Orthorhombic Ca2FePO6 from first principles

The starting structure is that of Ca2BiAsO6 (Cmc21), with Bi replaced by Fe, and As replaced by P.

Method
VASP relaxed the atoms and the lattice in PBE+U, with PBE PAW potentials (O, P, Ca_pv, Fe_pv), a 520 eV cutoff, Gaussian smearing of 0.05 eV, U = 5.3 eV on Fe d and 3×3×4 k-points along the computed cell's own vectors. r2SCAN was run once at that geometry, with no U, from the same starting spins. The spins are collinear and spin–orbit coupling is left out, so no moment has an orbital part. An atom's moment is the part within a sphere round it, so the atoms' moments needn't add up to the cell's. In a test, such moments on V to Ni lay typically 0.2 to 0.4 μB from measured ordered moments. In a test, a search of spin orders like the one below ended with antiparallel spins for three in four known antiferromagnets, and with parallel ones for seven in eight ferromagnets.

Computing times, on virtual CPUs of a shared Intel Xeon server
Method | k-points | Work | Runs | Total CPU time
PBE+U (VASP) | 3×3×4 | 1 cell of 20 atoms, relaxed | 12 | 1.9 h
r2SCAN (VASP) | 3×3×4 | 1 cell of 20 atoms, fixed geometry | 1 | 24 min
A total includes any relaxation, mostly from another method's geometry, and further runs for band edges, spin states, other properties or references, whose cells and meshes can differ.

A machine-learned potential finds that the relaxed structure, once disturbed, distorts and gains about 19 meV per atom or more. The PBE+U formation energy is against the pure elements, each relaxed by the same method but with no U on Fe. It includes the fitted corrections of Wang et al. (2021) that the Materials Project uses: −0.687 eV for each O and −2.256 eV for each Fe. In a test on known compounds, such values lay typically 0.05 eV per atom from measured enthalpies, and over 0.18 in one case of ten. It doesn't show whether the crystal is stable against other compounds.

Structure
The crystal is orthorhombic (Cmc21). Its 20-atom cell in JSON:
{"lattice_angstrom": [[4.4968, -5.6128, 0.0], [4.4968, 5.6128, 0.0], [0.0, 0.0, 5.236]], "species": ["O", "O", "O", "O", "O", "O", "O", "O", "O", "O", "O", "O", "P", "P", "Ca", "Ca", "Ca", "Ca", "Fe", "Fe"], "fractional": [[0.3286, 0.3833, 0.5454], [0.1276, 0.5991, 0.0428], [0.5991, 0.1276, 0.5428], [0.6167, 0.6714, 0.5454], [0.808, 0.192, 0.9542], [0.6714, 0.6167, 0.0454], [0.192, 0.808, 0.4542], [0.3833, 0.3286, 0.0454], [0.9311, 0.0689, 0.5434], [0.8724, 0.4009, 0.5428], [0.0689, 0.9311, 0.0434], [0.4009, 0.8724, 0.0428], [0.1977, 0.8023, 0.161], [0.8023, 0.1977, 0.661], [0.0905, 0.3071, 0.235], [0.6929, 0.9095, 0.235], [0.3071, 0.0905, 0.735], [0.9095, 0.6929, 0.735], [0.4425, 0.5575, 0.821], [0.5575, 0.4425, 0.321]]}

Spin moments in μB, in the same order of atoms:
PBE+U: 0.00 0.02 −0.02 0.00 0.00 0.00 0.00 0.00 0.00 −0.02 0.00 0.02 0.00 0.00 0.01 0.01 −0.01 −0.01 4.22 −4.22
r2SCAN: 0.00 0.02 −0.02 0.00 0.00 0.00 0.00 0.00 0.00 −0.02 0.00 0.02 0.00 0.00 0.02 0.02 −0.02 −0.02 4.03 −4.04

Results
Property | Method and value
Net spin moment of the 20-atom cell | PBE+U gives 0.00 μB, r2SCAN gives 0.00 μB
Formation energy | PBE+U gives −2.849 eV/atom
Volume | PBE+U gives 13.22 Å³ per atom

In PBE+U the state given has antiparallel spins that cancel, and a gap at the computed k-points. Its spins started with sizes of 5 μB on Fe. The crystal was first relaxed from a start with parallel spins, and one other pattern of signs was then tried at that geometry. That lay 6 meV per atom of Fe below the first state, so it was relaxed in its turn and is the one given. The first had parallel spins, with a net moment of 10.00 μB for this cell. So small a difference leaves the true order open. The relaxation kept the symmetry of the atoms and their starting spins. Any distortions of under 0.02 Å were then averaged out.